Relaxed structures from a DFT study of interstitial As in CaF2 (Fm-3m)

They can include metastable forms and reference structures, such as a clean host or a free molecule. Learned potentials proposed many of the starting structures, and made any amorphous part.

A periodic cell (AsCa20F40, charge -3), relaxed in r2SCAN:
61
Lattice="-2.7192 5.4383 8.1575 8.1575 5.4383 2.7192 -8.1575 5.4383 -2.7192" pbc="T T T"
F -6.791 6.809 -1.421
Ca -5.382 5.361 -0.102
Ca -2.724 2.717 -0.007
Ca -2.718 8.157 -0.003
Ca -0.06 5.355 0.099
F -6.583 6.571 1.122
F -4.1 4.064 1.347
F -1.44 4.058 1.321
F 1.366 4.066 1.298
F -4.047 6.814 1.28
F -4.048 9.498 1.279
F -1.366 6.811 1.374
F 1.348 6.809 1.424
F 4.148 6.811 1.382
F -1.366 9.501 1.375
F 1.349 9.507 1.426
Ca 2.774 5.515 2.618
Ca -2.819 5.518 2.656
As -8.167 8.153 2.721
Ca -5.541 8.156 2.71
Ca -2.821 10.794 2.657
Ca -0.013 2.718 2.816
Ca 8.098 5.519 2.817
Ca 0.023 8.158 2.755
F 1.573 4.303 3.843
F -1.596 12.012 3.848
F -1.588 4.31 3.852
F 6.718 6.813 4.038
F -4.007 6.806 4.084
F -1.341 6.849 4.057
F 1.383 6.847 4.092
F 4.058 6.812 4.068
F -4.015 9.504 4.086
F -1.347 9.469 4.055
F 1.38 9.467 4.094
F -4.139 12.245 4.067
F -9.728 9.739 4.331
F -6.553 9.754 4.273
Ca 0.002 5.371 5.437
Ca -2.683 8.155 5.413
Ca 0 10.942 5.436
Ca -2.627 13.595 5.443
Ca 2.684 8.158 5.459
Ca -5.338 10.955 5.493
F -4.064 6.811 6.799
F -1.383 6.843 6.784
F 1.347 6.855 6.82
F -6.727 9.5 6.818
F -4.062 9.502 6.8
F -1.382 9.461 6.783
F 1.347 9.473 6.821
F 4.022 9.504 6.786
F -6.79 12.249 6.777
F -4.104 12.253 6.869
F -1.56 11.995 7.046
F 1.621 12.02 6.997
Ca -0.024 8.157 8.121
Ca 0.002 13.595 8.06
Ca 2.818 10.795 8.21
F 1.365 9.502 9.496
F 4.049 9.498 9.587

A periodic cell (AsCa20F40, charge -1), relaxed in r2SCAN:
61
Lattice="-2.7192 5.4383 8.1575 8.1575 5.4383 2.7192 -8.1575 5.4383 -2.7192" pbc="T T T"
F -4.179 4.148 -1.365
F -5.794 7.841 -0.318
Ca -5.518 5.565 -0.001
Ca -2.884 8.083 -0.016
Ca -2.883 2.957 0.05
As -0.303 1.792 0.422
F -1.609 4.435 1.256
F -1.332 6.94 1.319
F -1.432 9.531 1.299
F -4.077 9.559 1.343
F 1.383 9.567 1.316
F -4.257 4.179 1.371
F 1.282 4.409 1.409
F -4.068 6.772 1.395
F 1.464 6.949 1.396
F -6.897 6.746 1.539
Ca 2.735 5.497 2.722
Ca -5.465 8.197 2.653
Ca -0.016 8.198 2.701
Ca -2.706 10.897 2.682
Ca -2.762 5.517 2.814
Ca 0.158 2.871 2.922
F -9.344 9.226 3.886
F -1.365 4.121 4.036
F -4.21 6.926 3.995
F 3.985 6.851 4.02
F -4.06 9.541 4
F 1.283 9.546 4.05
F -4.105 12.219 3.978
F 1.293 6.844 4.062
F -1.343 6.862 4.104
F -6.778 9.496 4.085
F -1.414 9.497 4.061
F 1.38 4.249 4.204
F -1.342 12.153 4.17
F 6.378 7.443 4.571
Ca -5.456 10.868 5.338
Ca -2.735 13.485 5.306
Ca -2.776 8.086 5.448
Ca 2.645 8.168 5.397
Ca -0.058 5.492 5.481
Ca -0.05 10.807 5.498
F -3.131 5.793 5.836
F -4.223 9.444 6.63
F 1.347 6.822 6.739
F 4.061 9.455 6.701
F -4.065 12.099 6.704
F -6.726 12.172 6.664
F -1.385 9.408 6.772
F 1.345 9.491 6.821
F 1.346 12.175 6.833
F -1.374 12.135 6.857
F -1.199 6.618 7.211
Ca -2.719 15.626 7.838
Ca -2.798 10.833 8.1
Ca 2.797 10.819 8.084
Ca 0.104 13.531 8.157
Ca -0.033 8.261 8.322
F 3.886 9.146 9.386
F 1.367 9.654 9.499
F 1.629 12.303 9.48

A periodic cell (AsCa20F40, charge +1), relaxed in r2SCAN:
61
Lattice="-2.7192 5.4383 8.1575 8.1575 5.4383 2.7192 -8.1575 5.4383 -2.7192" pbc="T T T"
F -4.086 4.142 -1.357
F -4.117 6.823 -1.366
F -6.706 6.916 -1.245
As 0.003 1.516 0.006
Ca -2.794 2.861 0.015
Ca 0 5.432 0.004
Ca -2.849 8.105 0.002
Ca 0.001 9.695 0.001
Ca -5.445 5.463 0.06
F -4.12 9.544 1.344
F -4.105 4.138 1.376
F 4.085 4.145 1.365
F -1.395 4.155 1.395
F 1.391 4.155 1.398
F -4.104 6.812 1.383
F -1.347 6.841 1.356
F 1.356 6.839 1.351
F -6.81 6.859 1.372
F -1.52 9.401 1.495
F 1.49 9.401 1.522
Ca -2.718 5.498 2.739
Ca 2.735 5.498 2.724
Ca -5.438 8.195 2.723
Ca -2.779 10.902 2.717
Ca 0.011 2.86 2.797
Ca 0.002 8.107 2.851
F -9.358 9.401 3.949
F -1.35 12.262 4.042
F -1.361 4.141 4.088
F 1.373 4.138 4.108
F -1.369 6.824 4.122
F 1.379 6.813 4.107
F -4.067 6.859 4.074
F 4.071 6.859 4.069
F -6.755 9.544 4.1
F 1.341 9.546 4.124
F -4.092 9.576 4.057
F -1.357 9.58 4.074
F -4.1 12.252 4.057
F 6.689 6.913 4.172
Ca -2.72 13.544 5.312
Ca 0.058 5.462 5.449
Ca 2.72 8.193 5.439
Ca -2.73 8.299 5.365
Ca -5.455 10.935 5.442
Ca -0.001 10.938 5.423
F -4.164 6.909 6.695
F -1.253 6.914 6.711
F 1.368 6.86 6.813
F 4.097 9.544 6.758
F -4.111 9.589 6.766
F -1.323 9.592 6.77
F 1.384 9.574 6.786
F 1.384 12.249 6.782
F -4.071 12.273 6.813
F -1.371 12.277 6.809
Ca 2.727 10.898 8.102
Ca 0.076 8.297 8.154
Ca 0.128 13.548 8.159
F 3.946 9.396 9.361
F 1.4 12.263 9.528

A periodic cell (AsCa20F40, charge +3), relaxed in r2SCAN:
61
Lattice="-2.7192 5.4383 8.1575 8.1575 5.4383 2.7192 -8.1575 5.4383 -2.7192" pbc="T T T"
F -6.761 6.77 -1.355
Ca -2.719 2.718 -0.003
Ca -5.406 5.425 -0.023
Ca -0.033 5.425 0.018
Ca -2.721 8.157 -0.003
F -4.071 4.083 1.33
F -4.096 6.78 1.342
F -1.382 6.792 1.349
F 1.324 6.77 1.347
F -4.102 9.528 1.346
F -1.385 9.521 1.35
F 1.324 9.536 1.335
F -1.37 4.089 1.383
F 1.396 4.099 1.375
F -6.897 6.898 1.461
Ca 0.02 2.708 2.438
Ca -2.735 5.449 2.679
Ca 2.755 5.448 2.7
Ca 8.12 5.447 2.733
Ca -5.163 8.146 2.734
As -8.162 8.179 2.714
Ca -0.051 8.16 2.675
Ca -2.739 10.864 2.684
F 1.374 6.805 4.029
F -9.413 9.409 3.956
F -6.923 9.417 3.964
F 1.37 9.512 4.029
F -4.07 12.208 4.041
F -4.086 6.77 4.111
F -1.406 6.805 4.062
F 4.087 6.793 4.055
F 6.783 6.779 4.092
F -4.1 9.537 4.113
F -1.408 9.515 4.066
F -1.236 3.975 4.189
F 1.252 3.974 4.192
F -1.256 12.345 4.174
Ca 0.001 5.755 5.435
Ca 2.761 8.161 5.384
Ca 0.001 10.588 5.435
Ca -3 13.586 5.42
Ca -2.76 8.16 5.487
Ca -5.421 10.887 5.472
F -1.258 12.339 6.687
F 1.259 12.341 6.7
F -4.086 6.793 6.817
F -1.373 6.804 6.842
F 1.408 6.807 6.808
F -6.786 9.529 6.77
F -4.086 9.521 6.822
F -1.368 9.513 6.843
F 1.408 9.513 6.803
F 4.1 9.537 6.759
F -6.776 12.23 6.802
F -4.062 12.218 6.812
Ca 0.053 8.16 8.194
Ca 2.738 10.865 8.187
Ca -0.015 13.584 8.432
F 1.385 9.522 9.522
F 4.099 9.529 9.526
F 1.374 12.216 9.499

A periodic cell (AsCa20F40, charge +5), relaxed in r2SCAN:
61
Lattice="-2.7192 5.4383 8.1575 8.1575 5.4383 2.7192 -8.1575 5.4383 -2.7192" pbc="T T T"
F -6.795 4.989 -1.338
As -6.811 6.708 -1.319
F -5.074 6.743 -1.288
Ca -2.631 2.642 -0.122
Ca -2.748 8.05 0.158
Ca -5.137 4.857 0.338
F -6.848 6.674 0.433
F 1.997 5.253 0.698
F -4.174 6.611 1.323
F -0.405 1.247 1.375
F -1.244 3.987 1.355
F 1.401 7.967 1.433
F -4.086 9.428 1.385
F -1.364 9.459 1.39
F 1.302 2.989 1.452
F -3.801 3.77 1.544
F 4.159 3.943 1.476
F -1.343 6.695 1.496
Ca 2.909 5.475 2.73
Ca -5.389 8.156 2.707
Ca -2.742 5.431 2.84
Ca -2.792 10.713 2.778
Ca -0.127 8.014 2.948
Ca -0.38 3.033 3.099
F 1.347 3.998 4.021
F 4.408 6.675 4.013
F -6.766 9.439 4.041
F -1.394 12.187 3.974
F 1.461 6.677 4.103
F -4.111 6.778 4.057
F -9.453 9.447 4.144
F -4.129 9.439 4.076
F -1.457 9.449 4.08
F 1.304 9.45 4.076
F -4.137 12.079 4.066
F -1.553 4.204 4.37
F -1.35 6.747 4.436
Ca -2.849 8.142 5.402
Ca -5.468 10.735 5.378
Ca -0.171 10.766 5.398
Ca -2.876 13.416 5.406
Ca 0.12 5.385 5.525
Ca 2.763 8.006 5.49
F 1.302 12.189 6.379
F 1.506 9.654 6.57
F -1.445 9.336 6.702
F -1.512 12.152 6.688
F -3.936 6.621 6.842
F 4.063 9.429 6.789
F -6.802 9.466 6.786
F -4.108 9.451 6.769
F -4.404 12.094 6.861
F 1.251 6.861 6.958
F -1.354 6.744 7.821
Ca -2.998 15.757 7.849
Ca 0.235 8.706 7.955
Ca 0.096 13.345 7.961
Ca -2.82 10.876 8.065
Ca 2.753 10.851 8.059
F 3.869 9.211 9.359
F 1.506 12.207 9.403

A periodic cell (AsCa20F40, charge -2, atomic moments summing to 0.6 μB), relaxed in r2SCAN:
61
Lattice="-2.7192 5.4383 8.1575 8.1575 5.4383 2.7192 -8.1575 5.4383 -2.7192" pbc="T T T"
F -5.885 7.807 -0.371
Ca -5.5 5.582 -0.03
Ca -2.729 8.033 -0.013
Ca -3.036 2.954 0.089
As -0.575 1.86 0.561
F -2.13 4.873 0.667
F -1.067 6.944 1.22
F -4.008 9.538 1.289
F -1.388 9.487 1.304
F -4.441 4.206 1.397
F 1.174 4.431 1.424
F -4.008 6.799 1.379
F 1.374 9.586 1.376
F 1.648 7.009 1.535
F -6.843 6.704 1.562
Ca -5.399 8.182 2.626
Ca -2.607 11.044 2.55
Ca -2.77 5.341 2.733
Ca 2.734 5.413 2.709
Ca 0.029 8.181 2.712
Ca 0.111 2.817 3.021
F -4.18 6.836 3.944
F -9.412 9.125 3.905
F -4.044 9.548 3.891
F 3.942 6.795 3.993
F -1.352 6.854 4.029
F -1.416 9.548 4.016
F -4.094 12.171 3.965
F -1.268 4.242 4.115
F 1.286 6.802 4.127
F -6.768 9.473 4.063
F 1.239 9.505 4.096
F 1.422 4.207 4.217
F -1.272 12.159 4.189
F 5.763 8.242 5.147
Ca -2.737 13.514 5.215
Ca -2.787 8.122 5.269
Ca -5.45 10.846 5.328
Ca 2.671 8.145 5.422
Ca -0.024 5.487 5.533
Ca -0.021 10.761 5.52
F -3.048 5.936 5.926
F -4.236 9.332 6.481
F -3.998 12.091 6.608
F -1.364 9.235 6.715
F -6.934 9.591 6.744
F -6.668 12.183 6.7
F 1.425 6.845 6.757
F 4.017 9.49 6.775
F 1.381 12.179 6.831
F 1.347 9.489 6.857
F -1.322 11.988 6.933
F -0.838 6.208 7.514
Ca -2.655 15.753 7.895
Ca -2.86 10.666 7.976
Ca 2.813 10.84 8.141
Ca 0.095 13.51 8.138
Ca -0.043 8.174 8.313
F 3.979 9.202 9.409
F 1.379 9.588 9.49
F 1.627 12.281 9.462

A periodic cell (AsCa20F40, atomic moments summing to 0.6 μB), relaxed in r2SCAN:
61
Lattice="-2.7192 5.4383 8.1575 8.1575 5.4383 2.7192 -8.1575 5.4383 -2.7192" pbc="T T T"
F -4.118 6.791 -1.369
F -4.074 4.111 -1.34
F -6.705 6.923 -1.211
As 0 1.594 0.002
Ca 0 5.456 0.004
Ca -2.842 8.104 -0.018
Ca 0.001 9.82 0.003
Ca -2.762 2.818 0.054
Ca -5.44 5.446 0.054
F -1.343 6.9 1.291
F -4.123 9.509 1.342
F -4.115 4.104 1.377
F 1.374 4.137 1.388
F -1.386 4.263 1.378
F -6.783 6.826 1.385
F -4.094 6.796 1.363
F 1.364 6.824 1.383
F 4.118 6.79 1.375
F -1.518 9.449 1.48
F 1.485 9.396 1.505
Ca 2.709 5.45 2.706
Ca -2.748 5.474 2.716
Ca -5.438 8.169 2.722
Ca -2.794 10.882 2.745
Ca -0.038 2.827 2.784
Ca -0.013 8.105 2.831
F -1.423 6.786 3.964
F 3.945 6.793 4.045
F -9.357 9.448 3.964
F -1.377 4.125 4.09
F 1.373 4.095 4.096
F -4.093 6.826 4.06
F 1.338 6.798 4.092
F -6.753 9.508 4.102
F -4.092 9.533 4.069
F 1.353 9.525 4.115
F -1.342 9.563 4.073
F -4.057 12.236 4.071
F -1.296 12.225 4.201
F 6.321 7.21 4.573
Ca -2.706 13.543 5.334
Ca 0.075 5.445 5.418
Ca 2.719 8.152 5.441
Ca -2.68 8.266 5.38
Ca 0.029 10.91 5.447
Ca -5.428 10.888 5.457
F -0.883 7.209 6.311
F -4.173 6.923 6.656
F 1.494 6.792 6.838
F 1.396 9.542 6.787
F 4.087 9.524 6.768
F -4.092 9.576 6.776
F -1.333 9.701 6.788
F 1.376 12.234 6.801
F -4.083 12.262 6.782
F -1.376 12.338 6.872
Ca 0.043 8.256 8.109
Ca 2.721 10.884 8.11
Ca 0.123 13.542 8.183
F 3.955 9.395 9.377
F 1.356 9.549 9.503

A periodic cell (AsCa20F40, charge +2, atomic moments summing to 0.7 μB), relaxed in r2SCAN:
61
Lattice="-2.7192 5.4383 8.1575 8.1575 5.4383 2.7192 -8.1575 5.4383 -2.7192" pbc="T T T"
F -6.746 6.777 -1.416
Ca -2.72 2.718 -0.004
Ca -5.401 5.402 -0.034
Ca -0.037 5.403 0.028
Ca -2.72 8.157 -0.004
F -4.057 4.076 1.334
F 1.41 4.098 1.304
F -6.731 6.704 1.292
F -4.033 6.771 1.326
F -4.035 9.541 1.326
F -1.353 4.061 1.428
F -1.37 6.787 1.36
F 1.308 6.777 1.41
F -1.37 9.525 1.359
F 1.308 9.536 1.409
Ca 0.132 2.716 2.512
Ca -5.239 8.155 2.603
Ca -2.732 5.443 2.69
Ca 2.756 5.473 2.685
Ca 8.119 5.473 2.748
As -8.157 8.157 2.716
Ca -0.049 8.157 2.703
Ca -2.731 10.87 2.69
F -6.965 9.436 3.914
F 1.427 4.166 4.01
F -4.152 6.789 4.067
F -1.429 6.798 4.063
F 4.1 6.798 4.054
F 6.804 6.812 4.147
F 1.374 6.853 4.072
F -4.153 9.524 4.067
F -1.428 9.515 4.063
F 1.375 9.457 4.072
F -9.584 9.61 4.141
F -4.005 12.227 4.085
F -1.19 3.997 4.236
F -1.192 12.317 4.237
Ca -0.001 5.73 5.437
Ca 2.79 8.157 5.416
Ca 0.002 10.585 5.434
Ca -2.79 8.158 5.455
Ca -5.425 10.882 5.46
Ca -2.918 13.595 5.549
F 1.193 12.316 6.638
F -6.805 9.501 6.723
F -4.1 6.798 6.817
F 1.429 6.8 6.809
F -1.375 6.856 6.799
F -4.1 9.515 6.817
F -1.374 9.461 6.799
F 1.43 9.514 6.807
F 4.154 9.525 6.804
F -6.787 12.225 6.792
F -4.123 12.21 6.826
F -1.427 12.149 6.861
Ca 0.049 8.158 8.168
Ca 2.731 10.87 8.18
Ca -0.132 13.594 8.358
F 1.352 12.252 9.443
F 1.37 9.527 9.511
F 4.034 9.541 9.544

A periodic cell (AsCa20F40, charge +4, atomic moments summing to 1 μB), relaxed in r2SCAN:
61
Lattice="-2.7192 5.4383 8.1575 8.1575 5.4383 2.7192 -8.1575 5.4383 -2.7192" pbc="T T T"
F -6.751 6.771 -1.323
Ca -5.38 5.404 -0.057
Ca -2.719 2.718 -0.003
Ca -2.719 8.156 -0.003
Ca -0.058 5.403 0.051
F -4.074 4.082 1.311
F -4.139 6.782 1.327
F 1.313 6.771 1.319
F -4.138 9.53 1.328
F 1.313 9.541 1.316
F -1.389 4.092 1.418
F 1.407 4.103 1.397
F -1.404 6.793 1.352
F -1.404 9.521 1.353
F -6.971 6.963 1.534
Ca 0.019 2.717 2.41
Ca -2.772 5.472 2.657
Ca 2.778 5.47 2.664
As -8.159 8.163 2.716
Ca -5.131 8.156 2.735
Ca -0.068 8.157 2.664
Ca -2.774 10.842 2.657
Ca 8.099 5.471 2.768
F -9.349 9.344 3.898
F -6.98 9.352 3.903
F 1.371 6.792 4.008
F 4.084 6.793 4.032
F 1.371 9.523 4.008
F -4.04 12.209 4.03
F -4.118 6.77 4.121
F -1.428 6.793 4.066
F 6.769 6.781 4.135
F -4.12 9.542 4.123
F -1.429 9.523 4.066
F -1.177 3.913 4.248
F -1.185 12.408 4.246
F 1.192 3.906 4.253
Ca 0 5.788 5.435
Ca 2.773 8.158 5.367
Ca 0 10.529 5.435
Ca -3.025 13.593 5.418
Ca -2.771 8.157 5.502
Ca -5.386 10.909 5.494
F -1.185 12.4 6.617
F 1.187 12.409 6.626
F -6.769 9.531 6.735
F 4.121 9.541 6.749
F -4.082 6.794 6.839
F 1.428 6.794 6.805
F -4.082 9.52 6.84
F 1.429 9.523 6.804
F -6.754 12.231 6.798
F -4.02 12.219 6.825
F -1.371 6.792 6.863
F -1.37 9.522 6.864
Ca 0.068 8.158 8.205
Ca 2.773 10.842 8.212
Ca -0.019 13.593 8.461
F 1.404 9.52 9.518
F 4.137 9.531 9.543
F 1.388 12.219 9.456

A periodic cell (AsCa20F40, charge +3), relaxed in r2SCAN:
61
Lattice="-2.7192 5.4383 8.1575 8.1575 5.4383 2.7192 -8.1575 5.4383 -2.7192" pbc="T T T"
Ca -8.052 5.468 -2.647
F -6.736 6.838 -1.224
Ca -5.305 5.467 -0.054
Ca -2.664 2.767 -0.037
Ca -2.667 8.174 -0.038
Ca 0.014 5.471 0.243
F -1.269 9.511 1.327
F -4.011 9.552 1.287
F -4.094 4.093 1.353
F -1.381 4.104 1.372
F 1.39 4.099 1.401
F -4.087 6.848 1.351
F -1.378 6.842 1.373
F 1.393 6.839 1.402
F 1.427 9.538 1.484
F -6.761 6.65 1.566
Ca -2.623 10.906 2.454
Ca -0.004 2.784 2.721
Ca -2.729 5.473 2.704
Ca 2.769 5.47 2.687
Ca 0.002 8.156 2.727
Ca -5.279 8.292 2.713
F 4.15 6.824 4.007
F 6.884 6.865 4.044
F 1.431 4.045 4.082
F -1.313 4.157 4.07
F -4.111 6.83 4.09
F -1.31 6.777 4.075
F 1.433 6.879 4.086
F -6.731 9.467 4.072
F -1.376 9.509 4.061
F -9.421 9.593 4.126
F -3.943 9.625 4.105
F -3.924 12.208 4.105
F -1.346 12.29 4.061
F 1.357 9.699 4.258
Ca 0.096 5.467 5.424
Ca 2.881 8.086 5.427
Ca -5.566 10.909 5.416
Ca -2.48 10.909 5.436
Ca -2.647 7.933 5.46
As 0.512 10.906 5.46
Ca -2.651 13.883 5.462
F 1.385 9.717 6.639
F -3.961 9.6 6.715
F 1.35 12.113 6.666
F -3.977 12.211 6.715
F -4.013 6.809 6.844
F -1.263 6.787 6.848
F 1.43 6.917 6.791
F -6.74 9.539 6.784
F -1.378 9.52 6.838
F 4.05 9.555 6.807
F -6.744 12.275 6.783
F -1.4 12.305 6.842
Ca -0.014 8.169 8.21
Ca -0.011 13.642 8.204
Ca 2.822 10.911 8.268
F 1.404 9.538 9.423
F 1.406 12.28 9.435
F 4.142 9.569 9.563

A periodic cell (AsCa20F40, charge +2, atomic moments summing to 0.7 μB), relaxed in r2SCAN:
61
Lattice="-2.7192 5.4383 8.1575 8.1575 5.4383 2.7192 -8.1575 5.4383 -2.7192" pbc="T T T"
F -6.863 6.858 -1.414
F -4.021 4.026 -1.34
Ca -2.613 2.462 -0.006
Ca -6.189 5.417 0.039
As -3.505 5.403 0.001
Ca -0.05 5.407 0.03
Ca -2.618 8.349 0
F -4.073 6.773 1.342
F 1.303 9.407 1.307
F -1.448 4.03 1.398
F 4.073 4.034 1.358
F -4.063 4.056 1.372
F 1.318 4.07 1.382
F 1.318 6.748 1.382
F -1.454 6.778 1.4
F 4.074 6.764 1.359
F -4.066 9.479 1.365
F -1.294 9.523 1.371
F -6.912 6.851 1.465
Ca 2.699 5.407 2.733
Ca -2.681 10.845 2.717
Ca -0.049 2.773 2.752
Ca -0.048 8.043 2.752
Ca -5.479 8.171 2.766
Ca -2.648 5.405 2.949
F -4.097 6.777 4.047
F -4.036 9.468 4.038
F -4.037 12.22 4.037
F 1.366 4.064 4.113
F 6.862 6.724 4.088
F 1.367 6.751 4.112
F 4.092 6.785 4.082
F -9.493 9.467 4.084
F -1.363 9.483 4.082
F -1.365 12.207 4.082
F -1.339 4.052 4.151
F -1.337 6.758 4.152
F 1.253 9.409 4.179
F -6.784 9.479 4.153
Ca -5.306 10.844 5.253
Ca -2.708 8.133 5.438
Ca -2.712 13.556 5.443
Ca 0.035 5.408 5.499
Ca 2.679 8.082 5.484
Ca -0.104 10.845 5.529
F -4.052 6.726 6.739
F -1.335 6.782 6.803
F -4.131 9.459 6.788
F -1.432 9.497 6.831
F 1.328 9.49 6.802
F 4.062 9.469 6.778
F -6.756 12.196 6.81
F -4.139 12.233 6.79
F -1.435 12.193 6.831
F 1.327 12.2 6.805
F 1.375 6.771 6.871
Ca -2.698 5.406 8.063
Ca -0.048 8.198 8.131
Ca 2.687 10.843 8.115
Ca -0.047 13.492 8.136
F 4.104 9.525 9.465

A periodic cell (AsCa20F40, atomic moments summing to 0.6 μB), relaxed in r2SCAN:
61
Lattice="-2.7192 5.4383 8.1575 8.1575 5.4383 2.7192 -8.1575 5.4383 -2.7192" pbc="T T T"
F -4.272 6.784 -1.384
F -4.186 3.992 -1.297
F -6.864 6.855 -1.336
Ca -2.782 8.112 -0.061
Ca -2.733 2.672 0.038
Ca -5.471 5.417 0.015
Ca -0.088 5.415 0.025
Ca -0.015 0.099 0.104
F -4.167 9.415 1.232
F -6.732 6.734 1.315
F -4.082 6.785 1.343
F -1.368 9.438 1.25
F -1.391 4.037 1.353
F -4.077 4.07 1.37
F 1.327 4.11 1.37
F 1.356 6.778 1.376
F 1.308 9.534 1.403
F -1.341 6.813 1.455
Ca -2.787 10.596 2.504
Ca 2.7 5.439 2.69
Ca -2.741 5.512 2.664
Ca -5.513 8.091 2.704
Ca 0.022 8.148 2.715
Ca 0.027 2.792 2.758
F -4.587 11.629 3.668
F -4.045 9.231 3.92
F -1.248 9.575 3.941
F -1.241 4.423 3.976
F 4.106 6.751 4.006
F 1.375 4.117 4.111
F -4.124 6.703 4.104
F 1.415 6.835 4.077
F -1.351 6.934 4.135
F -6.81 9.469 4.088
F 1.389 9.492 4.109
F 6.776 6.746 4.289
F -9.339 9.806 4.263
F -0.874 12.845 4.637
As -3.053 11.861 4.926
Ca -2.737 8.219 5.429
Ca 2.737 8.177 5.444
Ca 0.009 10.87 5.401
Ca 0.107 5.596 5.453
Ca -5.665 10.743 5.548
F -1.42 6.908 6.809
F -4.174 9.357 6.775
F 1.363 9.539 6.778
F 4.096 9.538 6.774
F -1.364 9.625 6.797
F 1.242 12.216 6.81
F -4.105 6.745 6.866
F 1.279 6.883 6.862
F -1.724 12.471 6.932
F -4.524 11.854 7.152
Ca -0.066 8.213 8.155
Ca 5.684 8.895 8.223
Ca 2.671 10.886 8.163
Ca -0.07 13.568 8.183
F 1.342 9.517 9.476
F 1.34 12.226 9.492
F 4.064 9.554 9.553

A periodic cell (AsCa20F40, charge -1), relaxed in r2SCAN:
61
Lattice="-2.7192 5.4383 8.1575 8.1575 5.4383 2.7192 -8.1575 5.4383 -2.7192" pbc="T T T"
F -4.115 4.053 -1.37
F -6.775 6.818 -1.301
F -4.05 6.829 -1.29
Ca -2.664 8.277 -0.107
Ca 0.044 0.071 0.031
Ca -2.706 2.763 0.068
Ca -5.374 5.476 0.059
F -3.572 4.591 1.076
F -1.191 7.012 1.216
F 1.433 6.831 1.319
F -4.025 9.608 1.316
F 1.406 9.575 1.304
F 1.43 4.087 1.363
F -1.132 4.203 1.41
F -6.756 6.784 1.373
F -3.933 7.035 1.38
F -1.33 9.619 1.369
Ca 0.035 2.76 2.749
Ca 2.758 5.422 2.655
Ca -2.353 5.802 2.671
Ca -5.36 8.129 2.746
Ca 0.062 8.267 2.651
Ca -2.724 10.926 2.699
F 1.194 6.575 3.909
F 1.424 9.429 3.936
F 3.978 6.823 4.002
F -1.334 9.591 4.05
F -4.168 11.983 4.041
F 1.456 4.022 4.105
F -1.224 4.149 4.091
F 6.808 6.872 4.1
F -6.757 9.412 4.07
F -9.516 9.495 4.079
F -4.046 9.499 4.097
F -1.348 12.274 4.061
F -3.949 6.959 4.169
F -1.233 6.985 4.168
Ca -2.777 13.604 5.337
Ca 0.038 10.866 5.398
Ca -0.039 5.333 5.489
Ca 2.3 7.648 5.473
Ca -2.683 8.248 5.496
Ca -5.427 10.822 5.523
As 3.915 9.509 5.851
F 0.934 9.167 6.505
F -1.322 12.269 6.733
F -1.377 6.819 6.817
F -1.454 9.588 6.833
F 1.385 12.15 6.81
F -4.037 12.252 6.768
F -4.053 6.881 6.857
F -4.101 9.546 6.866
F 1.174 6.508 6.999
F 3.128 8.705 7.636
Ca -2.66 10.944 8.124
Ca 0.028 13.583 8.129
Ca -0.007 8.142 8.207
Ca 2.822 10.95 8.156
F 1.377 9.587 9.444
F 1.423 12.268 9.501
F 4.204 9.658 9.589

A periodic cell (AsCa20F40, charge -2, atomic moments summing to 0.6 μB), relaxed in r2SCAN:
61
Lattice="-2.7192 5.4383 8.1575 8.1575 5.4383 2.7192 -8.1575 5.4383 -2.7192" pbc="T T T"
Ca -8.051 5.533 -2.63
F -6.73 7.013 -1.364
F -4.234 4.141 -1.331
F -4.084 6.854 -1.295
Ca -0.212 5.135 -0.006
Ca -2.76 2.703 0.087
Ca -5.426 5.525 0.114
Ca -2.655 8.074 0.058
F -2.209 5.934 0.576
As 0.689 7.506 0.858
F -4.209 9.63 1.274
F -4.095 4.075 1.444
F 4.149 4.071 1.447
F -6.824 6.818 1.391
F -1.376 3.808 1.503
F 1.244 4.1 1.459
F -4.193 6.904 1.547
F -1.728 9.082 1.81
F 0.73 10.245 2.091
Ca 2.625 5.578 2.554
Ca -5.484 8.312 2.619
Ca -2.711 5.401 2.728
Ca -2.81 10.846 2.741
Ca -0.053 2.653 2.874
Ca -0.002 8.48 3.21
F -4.326 11.981 3.948
F -1.731 12.434 3.935
F 4.036 6.837 4.049
F -1.326 6.904 4.05
F -6.666 9.666 4.034
F 1.307 4.18 4.06
F 6.746 6.625 4.078
F -6.31 6.805 4.071
F -4.05 9.348 4.052
F -1.344 4.241 4.169
F 1.387 6.894 4.199
F -3.842 6.567 4.262
F -9.35 9.809 4.253
F 1.483 9.634 4.426
F -1.383 9.803 4.355
Ca 0.026 5.543 5.472
Ca -2.755 8.124 5.451
Ca -5.498 10.934 5.514
Ca 2.779 8.13 5.557
Ca -2.511 13.733 5.676
Ca 0.132 10.947 5.758
F -0.39 13.091 5.918
F -3.915 12.173 6.504
F -4.252 9.399 6.727
F -1.354 6.911 6.797
F -1.486 9.464 6.812
F -4.015 6.812 6.908
F 1.268 6.876 6.915
F 4.169 9.356 6.933
F 1.498 9.481 6.938
F -0.168 11.197 8.035
Ca 0.373 13.544 7.978
Ca -0.011 8.332 8.226
Ca 2.821 10.823 8.277
F 1.531 12.293 9.566
F 4.148 9.553 9.723
